Crystal record: ErEu2Si4 (Cmcm)

The starting structure is that of Er3Ge4 (Cmcm), with the Er on one of its sites replaced by Eu, and Ge replaced by Si.

VASP relaxed the atoms and the lattice in PBE+U, with PBE PAW potentials (Si, Eu, Er_3), a 520 eV cutoff, Gaussian smearing of 0.1 eV, U = 6 eV on Eu f and 7×7×2 k-points along the computed cell's own vectors. The spins are collinear and spin–orbit coupling is left out, so no moment has an orbital part. An atom's moment is the part within a sphere round it, so the atoms' moments needn't add up to the cell's. In a test, a search of spin orders like the one below ended with antiparallel spins for three in four known antiferromagnets, and with parallel ones for seven in eight ferromagnets.

Computing times, on virtual CPUs of a shared Intel Xeon server
Method | k-points | Work | Runs | Total CPU time
PBE+U (VASP) | 7×7×2 | 1 cell of 14 atoms, relaxed | 7 | 24 h
A total includes any relaxation, mostly from another method's geometry, and further runs for band edges, spin states, other properties or references, whose cells and meshes can differ.

The atoms moved far, or the cell changed much in shape, as it relaxed. So its bonds may not be those of the starting structure. The 4f electrons of Er are frozen in the core, as in Er³⁺, so no computed moment includes theirs. By Hund's rules the free ion has 9 μB, from spin and orbit together, and a crystal's field can lower that. The PBE+U formation energy is against the pure elements, each relaxed by the same method, and has no fitted corrections. In a test on known compounds, such values lay typically 0.05 eV per atom from measured enthalpies, and over 0.18 in one case of ten. It doesn't show whether the crystal is stable against other compounds.

The crystal is orthorhombic, Cmcm (No. 63), with a = 4.202 Å, b = 10.935 Å, c = 13.501 Å. These and the sites are of the conventional cell, and the computed one has 14 atoms.

Element | Site | Position | Spin moment in PBE+U, without the 4f electrons of Er (μB)
Si | 8f | 0, 0.5729, 0.1067 | −0.01
Si | 4c | 0, 0.7019, 1/4 | −0.02
Si | 4a | 0, 0, 0 | −0.02
Eu | 8f | 0, 0.2896, 0.0989 | 6.72
Er | 4c | 0, 0.0052, 3/4 | 0.09

Net spin moment of the 14-atom cell, without the 4f electrons of Er: PBE+U gives 28.89 μB
Formation energy: PBE+U gives −0.447 eV/atom
Volume: PBE+U gives 22.16 Å³ per atom

In PBE+U the state given has parallel spins, and no gap or one of under 0.1 eV. Its spins started with sizes of 7 μB on Eu. The crystal was first relaxed from a start with parallel spins, and two other patterns of signs were then tried at that geometry. The first state is the one given. The nearest other had antiparallel spins that cancel, and lay within 1 meV per atom of Eu of it, above or below. So small a difference leaves the true order open. The relaxation kept the symmetry of the atoms and their starting spins. Any distortions of under 0.02 Å were then averaged out.